MnAuP (P-62m)

This crystal was built from MnNiP (P-62m) by replacing Ni by Au.

Method
We optimised the atoms and lattice with plane-wave PBEsol in VASP, keeping the symmetry. We then ran SCAN (VASP) on the result. For comparison we relaxed it with the machine-learned potential SevenNet-l3i5.

Computing times, on virtual CPUs of a shared server
Method | k-points | One run
PBEsol (VASP) | 7×7×10 | 3.7 min on 4 CPUs
SCAN (VASP) | 7×7×10 | 11 min on 8 CPUs
SevenNet-l3i5 | n/a | under 1 s on 1 CPU
One run is the wall time to compute the 9-atom cell from scratch, at fixed geometry with those k-points, plus any analysis of its bands, orbitals and charges, which differs between methods.

A machine-learned potential finds that this structure, once disturbed, distorts and gains at least 127 meV per atom. The density of states is a broadened average over interpolated bands, and can be 20% or more from the value at the Fermi level itself. The formation energy's elemental references include antiferromagnetic fcc Mn and orthorhombic P. The spins were started parallel, and another order may lie lower.

Structure
The crystal is hexagonal (P-62m). Its primitive cell in extended XYZ format, in Å:
9
Lattice="6.7492 0 0 -3.3746 5.845 0 0 0 3.4446" pbc="T T T"
P 0 0 0
P 0 3.897 1.722
P 3.375 1.948 1.722
Mn 4.317 0 0
Mn -2.158 3.738 0
Mn 1.216 2.107 0
Au 2.017 0 1.722
Au -1.009 1.747 1.722
Au 2.366 4.098 1.722

Stability
At 0 K, SevenNet-l3i5 finds it unstable, with imaginary vibration at the zone centre (down to 167i cm⁻¹). In PBEsol it is unstable against its elements.

Properties
Property | PBEsol | SevenNet-l3i5 | SCAN
Formation energy (eV/atom) | 0.132 | 0.098 | n/a
Spin moment per atom (μB) | 1.10 | n/a | 1.39
Volume per atom (Å³) | 15.10 | 16.30 | n/a
Density of states at E_F (states/eV per atom) | 0.76 | n/a | 0.58

It has no band gap in PBEsol.